Monoclinic RuTaTe4 from first principles

RuTaTe4 was modelled from FeTaTe4 (P2/m; itself made from VTe2 by substitution) by replacing Fe by Ru.

How was it computed?
VASP relaxed the cell in rev-vdW-DF2, with PBE PAW potentials (Ru_pv, Te, Ta_pv), a 500 eV cutoff, Gaussian smearing of 0.1 eV.

Computing times, on virtual CPUs of a shared server
Method | k-points | One run
rev-vdW-DF2 (VASP) | 6×10×6 | 2 min on 4 CPUs
LAK (VASP) | 6×10×6 | 6 min on 4 CPUs
One run is the wall time to compute the 6-atom cell from scratch, at fixed geometry with those k-points, plus any analysis of its bands, orbitals and charges, which differs between methods.

A machine-learned potential finds that this structure, once disturbed, distorts and gains at least 120 meV per atom. The density of states is a broadened average over interpolated bands, and can be 20% or more from the value at the Fermi level itself.

Where are the atoms?
The crystal is monoclinic, P2/m (No. 10), with a = 6.130 Å, b = 3.730 Å, c = 6.877 Å, β = 91.4°. Its sites are Ru 1e (1/2, 1/2, 0); Te 2m (0.655, 0, 0.249), 2n (0.178, 1/2, 0.263); Ta 1a (0, 0, 0).

What does the calculation predict?
Property | rev-vdW-DF2
Formation energy (eV/atom) | −0.186
Volume per atom (Å³) | 26.20
Density of states at E_F (states/eV per atom) | 0.46

It has no band gap in rev-vdW-DF2, and the states at the Fermi level are mainly Ru d and Te p.